Relaxed structures: BiVO4

A uniaxial stress strained BiVO4 along [001]. Positive strain is tensile. The atoms and the rest of the lattice relaxed, so that the only stress is the imposed one.

BiVO4 (I41/a), -1% uniaxial strain along [001], relaxed in HSE06:
{"group": "I4_1/a", "origin": 2, "cell": {"a": 5.125, "c": 11.516}, "sites": [["Bi", "4b", 0, 0.25, 0.625], ["O", "16f", 0.1374, 0.0022, 0.2034], ["V", "4a", 0, 0.25, 0.125]]}

BiVO4 (I41/a), -1% uniaxial strain along [001], relaxed in PBEsol:
{"group": "I4_1/a", "origin": 2, "cell": {"a": 5.123, "c": 11.46}, "sites": [["Bi", "4b", 0, 0.25, 0.625], ["O", "16f", 0.1402, 0.0013, 0.2047], ["V", "4a", 0, 0.25, 0.125]]}

BiVO4 (I41/a), -2% uniaxial strain along [001], relaxed in HSE06:
{"group": "I4_1/a", "origin": 2, "cell": {"a": 5.141, "c": 11.4}, "sites": [["Bi", "4a", 0, 0.25, 0.125], ["O", "16f", 0.1375, 0.4971, 0.704], ["V", "4b", 0, 0.25, 0.625]]}

BiVO4 (I41/a), -2% uniaxial strain along [001], relaxed in PBEsol:
{"group": "I4_1/a", "origin": 2, "cell": {"a": 5.139, "c": 11.345}, "sites": [["Bi", "4a", 0, 0.25, 0.125], ["O", "16f", 0.1407, 0.0021, 0.7051], ["V", "4b", 0, 0.25, 0.625]]}

BiVO4 (I41/a), -2% uniaxial strain along [001], relaxed in r2SCAN:
{"group": "I4_1/a", "origin": 2, "cell": {"a": 5.153, "c": 11.389}, "sites": [["Bi", "4b", 0, 0.25, 0.625], ["O", "16f", 0.1397, 0.0025, 0.2048], ["V", "4a", 0, 0.25, 0.125]]}

BiVO4 (I41/a), -3% uniaxial strain along [001], relaxed in HSE06:
{"group": "I4_1/a", "origin": 2, "cell": {"a": 5.158, "c": 11.284}, "sites": [["Bi", "4b", 0, 0.25, 0.625], ["O", "16f", 0.1377, 0.0036, 0.2045], ["V", "4a", 0, 0.25, 0.125]]}

BiVO4 (I41/a), -3% uniaxial strain along [001], relaxed in PBEsol:
{"group": "I4_1/a", "origin": 2, "cell": {"a": 5.156, "c": 11.229}, "sites": [["Bi", "4a", 0, 0.25, 0.125], ["O", "16f", 0.1413, 0.003, 0.7057], ["V", "4b", 0, 0.25, 0.625]]}

BiVO4 (I41/a), -3% uniaxial strain along [001], relaxed in r2SCAN:
{"group": "I4_1/a", "origin": 2, "cell": {"a": 5.17, "c": 11.273}, "sites": [["Bi", "4a", 0, 0.25, 0.125], ["O", "16f", 0.1401, 0.0033, 0.7053], ["V", "4b", 0, 0.25, 0.625]]}

BiVO4 (I41/a), -3% uniaxial strain along [001], other dimensions held, relaxed in HSE06:
{"group": "I4_1/a", "origin": 2, "cell": {"a": 5.11, "c": 11.284}, "sites": [["Bi", "4b", 0, 0.25, 0.625], ["O", "16f", 0.1393, 0.0029, 0.2047], ["V", "4a", 0, 0.25, 0.125]]}

BiVO4 (I41/a), -3% uniaxial strain along [001], other dimensions held, relaxed in PBEsol:
{"group": "I4_1/a", "origin": 2, "cell": {"a": 5.107, "c": 11.229}, "sites": [["Bi", "4a", 0, 0.25, 0.125], ["O", "16f", 0.1429, 0.4977, 0.7059], ["V", "4b", 0, 0.25, 0.625]]}

BiVO4 (I41/a), -3% uniaxial strain along [001], other dimensions held, relaxed in r2SCAN:
{"group": "I4_1/a", "origin": 2, "cell": {"a": 5.121, "c": 11.273}, "sites": [["Bi", "4b", 0, 0.25, 0.625], ["O", "16f", 0.1417, 0.0026, 0.2055], ["V", "4a", 0, 0.25, 0.125]]}
